Relaxed structures: Zr8Cu2FeNi

Shear strain was applied to Zr8Cu2FeNi between [001] and [110]. The strain is the decrease of the right angle between them, in hundredths of a radian. Only the atoms relaxed in the strained cells.

Zr8Cu2FeNi (P422), relaxed in r2SCAN:
{"group": "P422", "cell": {"a": 6.502, "c": 5.294}, "sites": [["Cu", "1a", 0, 0, 0], ["Cu", "1d", 0.5, 0.5, 0.5], ["Fe", "1b", 0, 0, 0.5], ["Ni", "1c", 0.5, 0.5, 0], ["Zr", "8p", 0.1613, 0.3331, 0.7478]]}

Zr8Cu2FeNi (P422), relaxed in PBEsol:
{"group": "P422", "cell": {"a": 6.462, "c": 5.17}, "sites": [["Cu", "1a", 0, 0, 0], ["Cu", "1d", 0.5, 0.5, 0.5], ["Fe", "1b", 0, 0, 0.5], ["Ni", "1c", 0.5, 0.5, 0], ["Zr", "8p", 0.1604, 0.3348, 0.7481]]}

Zr8Cu2FeNi (P422), relaxed in HSE06:
{"group": "P422", "cell": {"a": 6.45, "c": 5.417}, "sites": [["Cu", "1a", 0, 0, 0], ["Cu", "1d", 0.5, 0.5, 0.5], ["Fe", "1b", 0, 0, 0.5], ["Ni", "1c", 0.5, 0.5, 0], ["Zr", "8p", 0.163, 0.3297, 0.7472]]}

Zr8Cu2FeNi (P422), +1.8% shear strain between [001] and [110], relaxed in r2SCAN:
{"group": "C2", "cell": {"a": 9.197, "b": 9.196, "c": 5.294, "beta": 91.03}, "sites": [["Cu", "2a", 0, 0.0003, 0], ["Cu", "2b", 0, 0.5005, 0.5], ["Fe", "2b", 0, 0.9994, 0.5], ["Ni", "2a", 0, 0.4994, 0], ["Zr", "4c", 0.0858, 0.7529, 0.7488], ["Zr", "4c", 0.086, 0.2474, 0.2532], ["Zr", "4c", 0.247, 0.0859, 0.7477], ["Zr", "4c", 0.2474, 0.914, 0.2522]]}

Zr8Cu2FeNi (P422), +1.8% shear strain between [001] and [110], relaxed in PBEsol:
{"group": "C2", "cell": {"a": 9.139, "b": 9.139, "c": 5.171, "beta": 91.03}, "sites": [["Cu", "2a", 0, 0.0003, 0], ["Cu", "2b", 0, 0.5005, 0.5], ["Fe", "2b", 0, 0.9997, 0.5], ["Ni", "2a", 0, 0.4997, 0], ["Zr", "4c", 0.0872, 0.7525, 0.749], ["Zr", "4c", 0.0873, 0.2479, 0.2527], ["Zr", "4c", 0.2472, 0.087, 0.7477], ["Zr", "4c", 0.248, 0.9125, 0.2516]]}

Zr8Cu2FeNi (P422), +1.8% shear strain between [001] and [110], relaxed in HSE06:
{"group": "C2", "cell": {"a": 9.118, "b": 9.117, "c": 5.422, "beta": 91.03}, "sites": [["Cu", "2a", 0, 0.0004, 0], ["Cu", "2b", 0, 0.5006, 0.5], ["Fe", "2b", 0, 0.9987, 0.5], ["Ni", "2a", 0, 0.4984, 0], ["Zr", "4c", 0.0832, 0.7539, 0.7486], ["Zr", "4c", 0.0834, 0.2465, 0.2542], ["Zr", "4c", 0.2461, 0.9169, 0.2537], ["Zr", "4c", 0.2466, 0.0837, 0.7482]]}

Zr8Cu2FeNi (P422), +3.6% shear strain between [001] and [110], relaxed in r2SCAN:
{"group": "C2", "cell": {"a": 9.198, "b": 9.196, "c": 5.295, "beta": 92.06}, "sites": [["Cu", "2a", 0, 0.0007, 0], ["Cu", "2b", 0, 0.5009, 0.5], ["Fe", "2b", 0, 0.9991, 0.5], ["Ni", "2a", 0, 0.4988, 0], ["Zr", "4c", 0.0856, 0.7529, 0.75], ["Zr", "4c", 0.0861, 0.2477, 0.2542], ["Zr", "4c", 0.2467, 0.086, 0.7476], ["Zr", "4c", 0.2476, 0.9138, 0.2521]]}

Zr8Cu2FeNi (P422), +3.6% shear strain between [001] and [110], relaxed in PBEsol:
{"group": "C2", "cell": {"a": 9.14, "b": 9.139, "c": 5.171, "beta": 92.06}, "sites": [["Cu", "2a", 0, 0.0007, 0], ["Cu", "2b", 0, 0.501, 0.5], ["Fe", "2b", 0, 0.9993, 0.5], ["Ni", "2a", 0, 0.4995, 0], ["Zr", "4c", 0.0872, 0.7526, 0.75], ["Zr", "4c", 0.0873, 0.2482, 0.2535], ["Zr", "4c", 0.2467, 0.0869, 0.7474], ["Zr", "4c", 0.2482, 0.9121, 0.2513]]}

Zr8Cu2FeNi (P422), +3.6% shear strain between [001] and [110], relaxed in HSE06:
{"group": "C2", "cell": {"a": 9.119, "b": 9.117, "c": 5.422, "beta": 92.07}, "sites": [["Cu", "2a", 0, 0.001, 0], ["Cu", "2b", 0, 0.501, 0.5], ["Fe", "2b", 0, 0.9982, 0.5], ["Ni", "2a", 0, 0.4969, 0], ["Zr", "4c", 0.083, 0.754, 0.7499], ["Zr", "4c", 0.0837, 0.2466, 0.2557], ["Zr", "4c", 0.246, 0.9169, 0.2544], ["Zr", "4c", 0.2468, 0.084, 0.749]]}

Zr8Cu2FeNi (P422), +5.4% shear strain between [001] and [110], relaxed in r2SCAN:
{"group": "C2", "cell": {"a": 9.2, "b": 9.196, "c": 5.296, "beta": 93.09}, "sites": [["Cu", "2a", 0, 0.0012, 0], ["Cu", "2b", 0, 0.5013, 0.5], ["Fe", "2b", 0, 0.9988, 0.5], ["Ni", "2a", 0, 0.4984, 0], ["Zr", "4c", 0.0855, 0.7528, 0.7512], ["Zr", "4c", 0.0861, 0.248, 0.2551], ["Zr", "4c", 0.2464, 0.086, 0.7475], ["Zr", "4c", 0.2478, 0.9133, 0.252]]}

Zr8Cu2FeNi (P422), +5.4% shear strain between [001] and [110], relaxed in PBEsol:
{"group": "C2", "cell": {"a": 9.142, "b": 9.139, "c": 5.172, "beta": 93.09}, "sites": [["Cu", "2a", 0, 0.0011, 0], ["Cu", "2b", 0, 0.5015, 0.5], ["Fe", "2b", 0, 0.9991, 0.5], ["Ni", "2a", 0, 0.4993, 0], ["Zr", "4c", 0.0872, 0.7526, 0.7512], ["Zr", "4c", 0.0873, 0.2486, 0.2542], ["Zr", "4c", 0.2463, 0.0867, 0.747], ["Zr", "4c", 0.2485, 0.9115, 0.2512]]}

Zr8Cu2FeNi (P422), +5.4% shear strain between [001] and [110], relaxed in HSE06:
{"group": "C2", "cell": {"a": 9.121, "b": 9.117, "c": 5.423, "beta": 93.1}, "sites": [["Cu", "2a", 0, 0.0016, 0], ["Cu", "2b", 0, 0.5015, 0.5], ["Fe", "2b", 0, 0.9983, 0.5], ["Ni", "2a", 0, 0.4957, 0], ["Zr", "4c", 0.0828, 0.7541, 0.7513], ["Zr", "4c", 0.084, 0.2466, 0.2573], ["Zr", "4c", 0.2461, 0.9165, 0.2548], ["Zr", "4c", 0.247, 0.0843, 0.7498]]}
